Relaxed structures: SrB6

In SrB6, every B atom was replaced by C or P. Each began in the structure of SrB6, and the atoms and the lattice relaxed within its symmetry.

SrB6 (Pm-3m), relaxed in WC (ABINIT):
{"group": "Pm-3m", "cell": {"a": 4.178}, "sites": [["B", "6f", 0.2027, 0.5, 0.5], ["Sr", "1a", 0, 0, 0]]}

SrB6 (Pm-3m), relaxed in MS2 (GPAW):
{"group": "Pm-3m", "cell": {"a": 4.178}, "sites": [["B", "6f", 0.2032, 0.5, 0.5], ["Sr", "1a", 0, 0, 0]]}

SrB6 (Pm-3m), relaxed in optB88-vdW (CP2K):
{"group": "Pm-3m", "cell": {"a": 4.184}, "sites": [["B", "6f", 0.2025, 0.5, 0.5], ["Sr", "1a", 0, 0, 0]]}

SrC6 (Pm-3m), unstable to distortion according to a learned potential, relaxed in PBEsol (VASP):
{"group": "Pm-3m", "cell": {"a": 3.988}, "sites": [["C", "6f", 0.1656, 0.5, 0.5], ["Sr", "1a", 0, 0, 0]]}

SrC6 (Pm-3m), unstable to distortion according to a learned potential, relaxed in WC (ABINIT):
{"group": "Pm-3m", "cell": {"a": 4.005}, "sites": [["C", "6f", 0.1649, 0.5, 0.5], ["Sr", "1a", 0, 0, 0]]}

SrC6 (Pm-3m), unstable to distortion according to a learned potential, relaxed in MS2 (GPAW):
{"group": "Pm-3m", "cell": {"a": 4.206}, "sites": [["C", "6f", 0.1525, 0.5, 0.5], ["Sr", "1a", 0, 0, 0]]}

SrC6 (Pm-3m), unstable to distortion according to a learned potential, relaxed in optB88-vdW (CP2K):
{"group": "Pm-3m", "cell": {"a": 4.342}, "sites": [["C", "6f", 0.1484, 0.5, 0.5], ["Sr", "1a", 0, 0, 0]]}

SrP6 (Pm-3m), unstable to distortion according to a learned potential, relaxed in PBEsol (VASP):
{"group": "Pm-3m", "cell": {"a": 5.673}, "sites": [["P", "6f", 0.1807, 0.5, 0.5], ["Sr", "1a", 0, 0, 0]]}

SrP6 (Pm-3m), unstable to distortion according to a learned potential, relaxed in WC (ABINIT):
{"group": "Pm-3m", "cell": {"a": 5.696}, "sites": [["P", "6f", 0.1795, 0.5, 0.5], ["Sr", "1a", 0, 0, 0]]}

SrP6 (Pm-3m), unstable to distortion according to a learned potential, relaxed in MS2 (GPAW):
{"group": "Pm-3m", "cell": {"a": 5.902}, "sites": [["P", "6f", 0.1692, 0.5, 0.5], ["Sr", "1a", 0, 0, 0]]}

SrP6 (Pm-3m), unstable to distortion according to a learned potential, relaxed in optB88-vdW (CP2K):
{"group": "Pm-3m", "cell": {"a": 5.905}, "sites": [["P", "6f", 0.1699, 0.5, 0.5], ["Sr", "1a", 0, 0, 0]]}

SrC6 (Pm-3m), held on the lattice of SrB6, relaxed in r2SCAN (VASP):
{"group": "Pm-3m", "cell": {"a": 4.191}, "sites": [["C", "6f", 0.1543, 0.5, 0.5], ["Sr", "1a", 0, 0, 0]]}

SrC6 (Pm-3m), held on the lattice of SrB6, relaxed in PBEsol (VASP):
{"group": "Pm-3m", "cell": {"a": 4.175}, "sites": [["C", "6f", 0.1573, 0.5, 0.5], ["Sr", "1a", 0, 0, 0]]}

SrC6 (Pm-3m), held on the lattice of SrB6, relaxed in WC (ABINIT):
{"group": "Pm-3m", "cell": {"a": 4.177}, "sites": [["C", "6f", 0.1571, 0.5, 0.5], ["Sr", "1a", 0, 0, 0]]}

SrC6 (Pm-3m), held on the lattice of SrB6, relaxed in MS2 (GPAW):
{"group": "Pm-3m", "cell": {"a": 4.178}, "sites": [["C", "6f", 0.1535, 0.5, 0.5], ["Sr", "1a", 0, 0, 0]]}

SrC6 (Pm-3m), held on the lattice of SrB6, relaxed in optB88-vdW (CP2K):
{"group": "Pm-3m", "cell": {"a": 4.183}, "sites": [["C", "6f", 0.1545, 0.5, 0.5], ["Sr", "1a", 0, 0, 0]]}
